Relaxed structures: In6GaP5As2

One point defect at a time was put into In6GaP5As2: As-on-P antisite (site 4 of 5); Ga-on-As antisite (site 2 of 2); In vacancy (site 3 of 6). The perfect cell has 42 atoms. Its lattice was held, and the atoms relaxed.

In6GaP5As2 (Cm), relaxed in r2SCAN+D3(BJ):
{"group": "Cm", "cell": {"a": 7.191, "b": 4.152, "c": 23.916, "beta": 95.75}, "sites": [["As", "2a", 0.0343, 0.5, 0.6031], ["As", "2a", 0.2512, 0, 0.7536], ["Ga", "2a", 0.428, 0, 0.2838], ["In", "2a", 0.0022, 0, 0.0065], ["In", "2a", 0.071, 0.5, 0.713], ["In", "2a", 0.1398, 0, 0.4196], ["In", "2a", 0.2164, 0.5, 0.1493], ["In", "2a", 0.2879, 0, 0.8637], ["In", "2a", 0.3541, 0.5, 0.5624], ["P", "2a", 0.1041, 0, 0.3123], ["P", "2a", 0.1808, 0.5, 0.0425], ["P", "2a", 0.3185, 0.5, 0.4556], ["P", "2a", 0.395, 0, 0.185], ["P", "2a", 0.4666, 0.5, 0.8996]]}

A neutral As-on-P antisite (site 4 of 5) in In6GaP5As2 (Cm), 42-atom cell, relaxed in r2SCAN:
42
Lattice="6.2574 -3.6127 0 6.2574 3.6127 0 2.0858 1.2042 23.8993" pbc="T T T"
In 4.171 0.004 0.138
In 8.346 -0.002 0.138
In 6.254 3.611 0.138
P 2.079 1.2 0.992
P 6.264 1.2 0.991
P 10.429 1.212 0.991
In 2.039 1.177 3.541
In 6.305 1.177 3.541
In 10.429 1.259 3.541
P 6.258 -1.204 4.427
As 4.172 2.408 4.408
P 8.344 2.408 4.427
Ga 6.257 -1.204 6.792
Ga 4.171 2.409 6.839
Ga 8.343 2.409 6.792
P 4.172 -0.006 7.486
P 8.338 0.003 7.486
P 6.263 3.616 7.486
In 4.172 -0.006 10.049
In 8.338 0.003 10.049
In 6.263 3.616 10.049
P 2.09 1.206 10.904
P 6.254 1.207 10.904
P 10.43 1.2 10.904
In 2.087 1.205 13.452
In 6.256 1.205 13.452
In 10.429 1.203 13.452
As 6.258 -1.204 14.415
As 4.172 2.408 14.419
As 8.344 2.408 14.415
In 6.257 -1.203 17.039
In 4.17 2.408 17.043
In 8.344 2.408 17.039
As 4.172 -0.001 18.006
As 8.343 0 18.006
As 6.258 3.613 18
In 4.171 0 20.636
In 8.343 0 20.636
In 6.257 3.613 20.627
P 2.083 1.203 21.485
P 6.257 1.207 21.485
P 10.431 1.202 21.485

A neutral As-on-P antisite (site 4 of 5) in In6GaP5As2 (Cm), 42-atom cell, relaxed in PBEsol:
42
Lattice="6.2301 -3.5969 0.0001 6.23 3.5969 0 2.0769 1.1988 23.8041" pbc="T T T"
In 4.153 0.004 0.145
In 8.31 -0.001 0.145
In 6.227 3.596 0.145
P 2.07 1.196 0.99
P 6.236 1.196 0.99
P 10.383 1.207 0.99
In 2.028 1.171 3.53
In 6.279 1.171 3.53
In 10.384 1.255 3.53
P 6.231 -1.199 4.412
As 4.154 2.398 4.393
P 8.307 2.398 4.412
Ga 6.229 -1.199 6.775
Ga 10.383 -1.199 6.824
Ga 8.306 2.398 6.775
P 4.153 -0.006 7.449
P 8.301 0.003 7.449
P 6.235 3.6 7.449
In 4.154 -0.007 9.997
In 8.301 0.003 9.997
In 6.236 3.6 9.997
P 2.081 1.201 10.851
P 6.227 1.201 10.852
P 10.384 1.194 10.851
In 2.078 1.199 13.382
In 6.229 1.2 13.382
In 10.384 1.197 13.382
As 6.23 -1.199 14.356
As 4.153 2.397 14.36
As 8.308 2.397 14.356
In 6.23 -1.197 16.969
In 4.152 2.397 16.972
In 8.308 2.397 16.969
As 4.154 -0.001 17.942
As 8.306 0 17.942
As 6.231 3.597 17.935
In 4.153 0 20.565
In 8.306 0.001 20.565
In 6.23 3.597 20.555
P 2.074 1.198 21.406
P 6.23 1.202 21.406
P 10.386 1.197 21.406

A neutral As-on-P antisite (site 4 of 5) in In6GaP5As2 (Cm), 42-atom cell, relaxed in r2SCAN+D3(BJ):
42
Lattice="6.2277 -3.5956 0 6.2277 3.5956 0 2.0759 1.1985 23.7954" pbc="T T T"
In 4.151 0.004 0.138
In 8.307 -0.002 0.138
In 6.224 3.594 0.138
P 2.069 1.195 0.988
P 6.234 1.195 0.988
P 10.379 1.206 0.988
In 2.029 1.171 3.526
In 6.275 1.171 3.526
In 10.38 1.253 3.526
P 6.228 -1.199 4.41
As 4.152 2.397 4.391
P 8.304 2.397 4.41
Ga 6.227 -1.198 6.766
Ga 4.151 2.397 6.812
Ga 8.303 2.397 6.766
P 4.152 -0.006 7.451
P 8.298 0.003 7.451
P 6.233 3.599 7.451
In 4.152 -0.006 10.003
In 8.299 0.003 10.003
In 6.233 3.599 10.003
P 2.08 1.201 10.855
P 6.224 1.201 10.855
P 10.38 1.194 10.855
In 2.077 1.199 13.391
In 6.226 1.199 13.391
In 10.38 1.197 13.391
As 6.228 -1.198 14.353
As 4.152 2.397 14.357
As 8.304 2.397 14.353
In 6.228 -1.197 16.964
In 4.15 2.396 16.968
In 8.305 2.396 16.964
As 4.152 -0.001 17.93
As 8.303 0 17.93
As 6.228 3.596 17.923
In 4.151 0 20.547
In 8.303 0 20.547
In 6.228 3.596 20.538
P 2.073 1.197 21.393
P 6.227 1.202 21.393
P 10.382 1.197 21.393

A neutral Ga-on-As antisite (site 2 of 2) in In6GaP5As2 (Cm), 42-atom cell, relaxed in r2SCAN:
42
Lattice="6.2574 -3.6127 0 6.2574 3.6127 0 2.0858 1.2042 23.8993" pbc="T T T"
In 4.172 -0.004 0.176
In 8.347 0.002 0.176
In 12.511 0.002 0.178
P 2.087 1.204 1.019
P 6.258 1.204 1.019
P 10.429 1.205 1.031
In 2.088 1.204 3.561
In 6.258 1.205 3.561
In 10.429 1.205 3.57
P 6.26 -1.203 4.4
P 4.173 2.408 4.404
P 8.343 2.409 4.404
Ga 6.26 -1.203 6.749
Ga 4.172 2.409 6.755
Ga 8.343 2.41 6.755
P 4.175 0 7.42
P 8.344 0 7.427
P 12.516 0.003 7.425
In 4.186 -0.003 9.972
In 8.334 -0.008 9.982
In 12.522 0.015 9.979
P 2.104 1.197 10.838
P 6.26 1.219 10.83
P 10.424 1.201 10.827
In 8.271 -2.381 13.377
In 6.237 1.117 13.365
In 10.496 1.251 13.36
As 10.433 -1.187 14.399
As 8.334 2.38 14.398
Ga 6.267 -1.2 14.606
In 6.251 -1.202 17.14
In 10.428 -1.201 17.068
In 8.34 2.405 17.067
As 4.152 0.01 18.068
As 8.356 0.007 18.071
As 6.257 3.597 18.069
In 4.152 0.01 20.688
In 8.359 0.009 20.69
In 6.257 3.592 20.688
P 8.33 -2.402 21.536
P 6.256 1.189 21.534
P 10.441 1.211 21.534

A neutral Ga-on-As antisite (site 2 of 2) in In6GaP5As2 (Cm), 42-atom cell, relaxed in PBEsol:
42
Lattice="6.2301 -3.5969 0.0001 6.23 3.5969 0 2.0769 1.1988 23.8041" pbc="T T T"
In 4.153 -0.005 0.18
In 8.311 0.003 0.18
In 12.456 0.002 0.182
P 2.078 1.199 1.016
P 6.231 1.199 1.016
P 10.384 1.199 1.03
In 2.079 1.199 3.549
In 6.231 1.2 3.549
In 10.384 1.199 3.559
P 6.233 -1.198 4.383
P 4.155 2.397 4.388
P 8.306 2.399 4.388
Ga 6.232 -1.197 6.731
Ga 10.384 -1.198 6.736
Ga 8.305 2.399 6.736
P 4.155 0 7.382
P 8.307 0 7.39
P 12.461 0.003 7.387
In 4.168 -0.003 9.924
In 8.297 -0.009 9.935
In 12.467 0.018 9.932
P 2.095 1.192 10.79
P 6.231 1.214 10.778
P 10.377 1.197 10.778
In 8.228 -2.365 13.319
In 6.208 1.1 13.3
In 10.46 1.255 13.299
As 10.39 -1.18 14.333
As 8.294 2.368 14.332
Ga 6.239 -1.194 14.566
In 10.384 -1.197 16.986
In 8.304 2.394 16.985
In 6.226 -1.198 17.092
As 4.13 0.012 17.999
As 8.326 0.009 18.003
As 6.231 3.574 18.001
In 4.132 0.011 20.611
In 8.326 0.009 20.614
In 6.23 3.574 20.613
P 8.292 -2.391 21.455
P 6.229 1.181 21.452
P 10.398 1.207 21.452

A neutral Ga-on-As antisite (site 2 of 2) in In6GaP5As2 (Cm), 42-atom cell, relaxed in r2SCAN+D3(BJ):
42
Lattice="6.2277 -3.5956 0 6.2277 3.5956 0 2.0759 1.1985 23.7954" pbc="T T T"
In 4.152 -0.004 0.176
In 8.308 0.002 0.176
In 12.452 0.002 0.178
P 2.077 1.199 1.015
P 6.228 1.198 1.015
P 10.38 1.199 1.028
In 2.078 1.198 3.546
In 6.229 1.2 3.546
In 10.38 1.199 3.556
P 6.231 -1.198 4.382
P 4.153 2.397 4.387
P 8.303 2.398 4.387
Ga 6.23 -1.197 6.723
Ga 4.153 2.398 6.729
Ga 8.303 2.398 6.729
P 4.155 0 7.385
P 8.305 0 7.393
P 12.457 0.003 7.39
In 4.168 -0.003 9.927
In 8.295 -0.008 9.937
In 12.463 0.015 9.933
P 2.095 1.191 10.79
P 6.23 1.213 10.782
P 10.375 1.196 10.779
In 8.226 -2.367 13.318
In 6.207 1.106 13.306
In 10.452 1.248 13.301
As 10.383 -1.181 14.333
As 8.295 2.368 14.332
Ga 6.236 -1.194 14.548
In 10.378 -1.195 16.987
In 8.3 2.394 16.986
In 6.221 -1.195 17.07
As 4.129 0.012 17.991
As 8.318 0.009 17.993
As 6.227 3.577 17.991
In 4.131 0.01 20.598
In 8.32 0.009 20.6
In 6.227 3.574 20.598
P 8.289 -2.39 21.443
P 6.226 1.183 21.44
P 10.392 1.206 21.44

A neutral In vacancy (site 3 of 6) in In6GaP5As2 (Cm), 42-atom cell, relaxed in r2SCAN:
41
Lattice="6.2574 -3.6127 0 6.2574 3.6127 0 2.0858 1.2042 23.8993" pbc="T T T"
In 4.16 0.005 0.099
In 8.325 -0.005 0.094
In 6.254 3.606 0.092
P 8.33 -2.409 0.985
P 6.246 1.203 0.985
P 10.418 1.201 0.965
In 8.338 -2.408 3.546
In 6.253 1.204 3.547
In 10.425 1.204 3.533
P 6.251 -1.205 4.416
P 10.424 -1.202 4.413
P 8.341 2.408 4.413
Ga 6.256 -1.205 6.791
Ga 10.428 -1.202 6.787
Ga 8.344 2.408 6.787
P 4.169 0.003 7.489
P 8.345 0.002 7.49
P 6.257 3.61 7.489
In 4.181 0.001 10.074
In 8.353 0.005 10.075
In 6.264 3.613 10.075
P 8.346 -2.403 10.94
P 6.265 1.201 10.948
P 10.442 1.21 10.95
In 8.276 -2.355 13.514
In 6.279 1.085 13.528
In 10.558 1.267 13.531
As 4.195 2.411 14.454
As 8.366 2.409 14.452
As 6.295 -1.207 14.788
In 4.167 2.398 17.13
In 8.349 2.427 17.128
As 4.509 -0.19 17.885
As 8.048 -0.144 17.894
As 12.496 0.332 17.897
In 4.167 -0.01 20.515
In 8.302 -0.009 20.538
In 12.491 0.013 20.532
P 2.077 1.194 21.43
P 6.232 1.214 21.44
P 10.396 1.198 21.435

A neutral In vacancy (site 3 of 6) in In6GaP5As2 (Cm), 42-atom cell, relaxed in PBEsol:
41
Lattice="6.2301 -3.5969 0.0001 6.23 3.5969 0 2.0769 1.1988 23.8041" pbc="T T T"
In 4.14 0.007 0.079
In 8.285 -0.006 0.073
In 6.228 3.588 0.068
P 10.373 1.194 0.943
P 8.293 -2.399 0.968
P 6.218 1.197 0.969
In 8.302 -2.398 3.523
In 6.227 1.198 3.524
In 10.381 1.198 3.505
P 6.224 -1.201 4.397
P 10.379 -1.197 4.392
P 8.306 2.396 4.392
Ga 6.23 -1.199 6.774
Ga 10.385 -1.196 6.767
Ga 8.31 2.397 6.767
P 4.152 0.003 7.469
P 8.311 0.003 7.469
P 6.232 3.593 7.469
In 4.165 0.003 10.048
In 8.321 0.007 10.049
In 6.24 3.595 10.048
P 8.31 -2.391 10.917
P 6.242 1.192 10.929
P 10.404 1.207 10.929
In 8.219 -2.327 13.484
In 6.254 1.065 13.501
In 10.53 1.273 13.503
As 4.177 2.402 14.416
As 8.335 2.405 14.414
As 6.27 -1.197 14.84
In 4.138 2.385 17.088
In 8.313 2.42 17.086
As 4.567 -0.232 17.771
As 7.939 -0.173 17.785
As 12.431 0.393 17.79
In 4.152 -0.016 20.394
In 8.253 -0.014 20.427
In 12.431 0.018 20.422
P 2.071 1.183 21.317
P 6.199 1.213 21.332
P 10.34 1.189 21.324

A neutral In vacancy (site 3 of 6) in In6GaP5As2 (Cm), 42-atom cell, relaxed in r2SCAN+D3(BJ):
41
Lattice="6.2277 -3.5956 0 6.2277 3.5956 0 2.0759 1.1985 23.7954" pbc="T T T"
In 4.141 0.006 0.093
In 8.286 -0.005 0.087
In 6.227 3.589 0.084
P 8.292 -2.398 0.978
P 6.218 1.197 0.979
P 10.371 1.195 0.956
In 8.299 -2.397 3.53
In 6.224 1.199 3.53
In 10.377 1.198 3.514
P 6.221 -1.199 4.399
P 10.375 -1.196 4.395
P 8.302 2.396 4.395
Ga 6.226 -1.199 6.767
Ga 10.379 -1.196 6.761
Ga 8.305 2.397 6.761
P 4.149 0.003 7.458
P 8.305 0.003 7.459
P 6.227 3.593 7.459
In 4.16 0.001 10.033
In 8.312 0.005 10.035
In 6.233 3.595 10.034
P 8.304 -2.391 10.899
P 6.234 1.194 10.909
P 10.393 1.205 10.909
In 8.227 -2.339 13.463
In 6.247 1.073 13.479
In 10.512 1.265 13.48
As 4.172 2.399 14.396
As 8.325 2.398 14.394
As 6.263 -1.202 14.761
In 4.143 2.388 17.061
In 8.31 2.416 17.059
As 4.508 -0.198 17.793
As 7.985 -0.154 17.803
As 12.436 0.35 17.806
In 4.151 -0.012 20.414
In 8.261 -0.01 20.436
In 12.433 0.015 20.431
P 2.071 1.187 21.328
P 6.204 1.211 21.34
P 10.346 1.191 21.333
